Co3NiV8 (Pm-3m)

This crystal was derived from CoSi2 (Fm-3m) by replacing 25% of the Co by Ni in an ordered pattern, then replacing Si by V.

How was it computed?
Structure relaxed by PBEsol in our DFT code. Also run on that structure: revPBE (Quantum ESPRESSO). Relaxed separately: the machine-learned potential PET-OMat-S.

Computing times, on virtual CPUs of a shared Intel Xeon (Granite Rapids) server
Method | k-points | One run
PBEsol (our DFT code) | 5×5×5 | 2.4 min on 1 CPU
revPBE (Quantum ESPRESSO) | 5×5×5 | not given
PET-OMat-S | n/a | under 1 s on 1 CPU
One run is the wall time to compute the 12-atom cell from scratch, at fixed geometry with those k-points, plus any analysis of its bands, orbitals and charges, which differs between methods.

A machine-learned potential finds that this structure, once disturbed, distorts and gains at least 26 meV per atom. The density of states is a broadened average over interpolated bands, and can be 20% or more from the value at the Fermi level itself. PBEsol: This metal's shear constants change too much with the k-mesh or smearing to give. The spins were started parallel, and another order may lie lower.

Where are the atoms?
The crystal is cubic, Pm-3m (No. 221), with a = 5.489 Å. Its sites are V 8g (0.252, 0.252, 0.252); Ni 1a (0, 0, 0); Co 3c (0, 1/2, 1/2).

What is known of its stability?
At 0 K, PET-OMat-S finds it unstable, with imaginary vibration at the zone centre (down to 57i cm⁻¹). In PBEsol it is unstable against its elements.

What does the calculation predict?
Property | PBEsol | PET-OMat-S | revPBE
Formation energy (eV/atom) | 0.404 | 0.374 | n/a
Spin moment per atom (μB) | 0.11 | n/a | 0.00
Volume per atom (Å³) | 13.78 | 14.25 | n/a
Density of states within 0.4 eV of E_F (states/eV per atom) | 1.55 | n/a | 1.56

It has no band gap in PBEsol, and the states at the Fermi level are mainly V d. In Quantum ESPRESSO, PBEsol converged to another spin state. With 6×6×6 k-points in place of 5×5×5, PBEsol converged to another spin state.